Relaxed structures: BaRuO3

In BaRuO3, a fraction x of the Ba atoms was replaced by Pb. Every composition used one cell of 10 atoms with 2 of these sites, and the atoms and the lattice relaxed.

BaRuO3 (P63mc), relaxed in SG4 (VASP):
{"group": "P6_3mc", "cell": {"a": 5.689, "c": 5.078}, "sites": [["Ba", "2b", "1/3", "2/3", 0.9895], ["O", "6c", 0.1557, 0.3114, 0.4114], ["Ru", "2a", 0, 0, 0.1639]]}

BaPbRu2O6 (P3m1), relaxed in PBEsol (VASP):
{"group": "P3m1", "cell": {"a": 5.708, "c": 5.099}, "sites": [["Ba", "1b", "1/3", "2/3", 0.5141], ["O", "3d", 0.3545, 0.1773, 0.3944], ["O", "3d", 0.5135, 0.0269, 0.9], ["Pb", "1a", 0, 0, 0.074], ["Ru", "1c", "2/3", "1/3", 0.1499], ["Ru", "1c", "2/3", "1/3", 0.654]]}

BaPbRu2O6 (P3m1), relaxed in SG4 (VASP):
{"group": "P3m1", "cell": {"a": 5.707, "c": 5.096}, "sites": [["Ba", "1b", "1/3", "2/3", 0.5121], ["O", "3d", 0.3541, 0.177, 0.395], ["O", "3d", 0.5134, 0.0268, 0.9006], ["Pb", "1a", 0, 0, 0.0717], ["Ru", "1c", "2/3", "1/3", 0.1507], ["Ru", "1c", "2/3", "1/3", 0.6542]]}

PbRuO3 (P63mc), unstable to distortion according to a learned potential, relaxed in r2SCAN (VASP):
{"group": "P6_3mc", "cell": {"a": 5.81, "c": 5.123}, "sites": [["O", "6c", 0.1524, 0.3049, 0.3833], ["Pb", "2b", "1/3", "2/3", 0.0965], ["Ru", "2a", 0, 0, 0.1411]]}

PbRuO3 (P63mc), unstable to distortion according to a learned potential, relaxed in PBEsol (VASP):
{"group": "P6_3mc", "cell": {"a": 5.752, "c": 5.118}, "sites": [["O", "6c", 0.1527, 0.3055, 0.3845], ["Pb", "2b", "1/3", "2/3", 0.0923], ["Ru", "2a", 0, 0, 0.1417]]}

PbRuO3 (P63mc), unstable to distortion according to a learned potential, relaxed in SG4 (VASP):
{"group": "P6_3mc", "cell": {"a": 5.746, "c": 5.115}, "sites": [["O", "6c", 0.153, 0.306, 0.3852], ["Pb", "2b", "1/3", "2/3", 0.0896], ["Ru", "2a", 0, 0, 0.1424]]}
